Hf3VFe2Si6 (Immm)

The starting structure is that of HfFeSi2 (Immm), with the Fe on one of its sites replaced by V.

Method
VASP relaxed the atoms and the lattice in PBE, with PBE PAW potentials (Si, V_pv, Fe_pv, Hf_pv), a 520 eV cutoff, Gaussian smearing of 0.1 eV and 5×5×5 k-points along the computed cell's own vectors. The spins are collinear and spin–orbit coupling is left out, so no moment has an orbital part. An atom's moment is the part within a sphere round it, so the atoms' moments needn't add up to the cell's. In a test, such moments on V to Ni lay typically 0.2 to 0.4 μB from measured ordered moments. In a test, a search of spin orders like the one below ended with antiparallel spins for three in four known antiferromagnets, and with parallel ones for seven in eight ferromagnets.

Computing times, on virtual CPUs of a shared Intel Xeon server
Method | k-points | Work | Runs | Total CPU time
PBE (VASP) | 5×5×5 | 1 cell of 24 atoms, relaxed | 4 | 6 h
A total includes any relaxation, mostly from another method's geometry, and further runs for band edges, spin states, other properties or references, whose cells and meshes can differ.

The PBE formation energy is against the pure elements, each relaxed by the same method, and has no fitted corrections. In a test on known compounds, such values lay typically 0.05 eV per atom from measured enthalpies, and over 0.18 in one case of ten. It doesn't show whether the crystal is stable against other compounds.

Structure
The crystal is orthorhombic, Immm (No. 71), with a = 5.151 Å, b = 7.879 Å, c = 17.148 Å. These and the sites are of the conventional cell, and the computed one has 24 atoms.

Element | Site | Position | Spin moment in PBE (μB)
Si | 8l | 0, 0.1509, 0.1416 | −0.01
Si | 4j | 1/2, 0, 0.2038 | −0.01
Si | 4e | 0.2698, 0, 0 | 0.00
Si | 4f | 0.2325, 0, 1/2 | 0.00
Si | 4i | 0, 0, 0.2856 | −0.02
V | 4g | 0, 0.2483, 0 | 0.52
Fe | 8k | 1/4, 1/4, 1/4 | 0.59
Hf | 8l | 0, 0.2429, 0.4032 | −0.02
Hf | 4j | 0, 1/2, 0.1405 | 0.00

Results
Property | Method and value
Net spin moment of the 24-atom cell | PBE gives 3.40 μB
Formation energy | PBE gives −0.645 eV/atom
Volume | PBE gives 14.50 Å³ per atom

In PBE the state given has parallel spins, and no gap or one of under 0.1 eV. Its spins started with sizes of 2.5 μB on V and 3 μB on Fe. The crystal was first relaxed from a start with parallel spins, and two other patterns of signs were then tried at that geometry. The first state is the one given. The nearest other had antiparallel spins that don't cancel, with a net moment of 1.00 μB for this cell, and lay 4 meV per atom of Fe or V above it. So small a difference leaves the true order open. The relaxation kept the symmetry of the atoms and their starting spins. Any distortions of under 0.02 Å were then averaged out.